ZrTa2W2C5 (Imm2)

This crystal was modelled from HfTa2W2C5 (Imm2; itself made from TaC by substitution) by replacing Hf by Zr.

Method
The geometry is from r2SCAN (VASP, 520 eV cutoff) under symmetry constraints. Values from the machine-learned potential PET-OMat-S follow a separate relaxation.

Computing times, on virtual CPUs of a shared server
Method | k-points | One run
r2SCAN (VASP) | 10×10×10 | not given
r2SCAN (GPAW) | 10×10×10 | 27 min on 8 CPUs
TPSS (VASP) | 10×10×10 | not given
PET-OMat-S | n/a | under 1 s on 1 CPU
One run is the wall time to compute the 10-atom cell from scratch, at fixed geometry with those k-points, plus any analysis of its bands, orbitals and charges, which differs between methods.

A machine-learned potential finds that this structure, once disturbed, distorts and gains at least 8 meV per atom. The density of states is a broadened average over interpolated bands, and can be 20% or more from the value at the Fermi level itself. The formation energy's elemental references include diamond-cubic C.

Structure
The crystal is orthorhombic (Imm2). Its primitive cell in extended XYZ format, in Å:
10
Lattice="0 3.1544 0 4.475 0 0 -2.2375 -1.5772 -7.8972" pbc="T T T"
C 2.237 0 -0.013
C 0 1.577 -1.69
C 2.238 0 -3.117
C 0 1.577 -4.728
C 2.237 0 -6.247
Zr 0 0 -0.037
Ta 2.237 1.577 -4.683
Ta 0 0 -6.294
W 2.237 1.577 -1.579
W 0 0 -3.2

Properties
Formation energy (eV/atom): r2SCAN gives −0.415, PET-OMat-S gives −0.355
Volume per atom (Å³): r2SCAN gives 11.15, PET-OMat-S gives 11.21
Density of states at E_F (states/eV per atom): r2SCAN gives 0.39

It has no band gap in r2SCAN, and the states at the Fermi level are mainly W d and Ta d.

Stability
At 0 K, PET-OMat-S finds it unstable, with imaginary vibration at the zone centre (down to 28i cm⁻¹).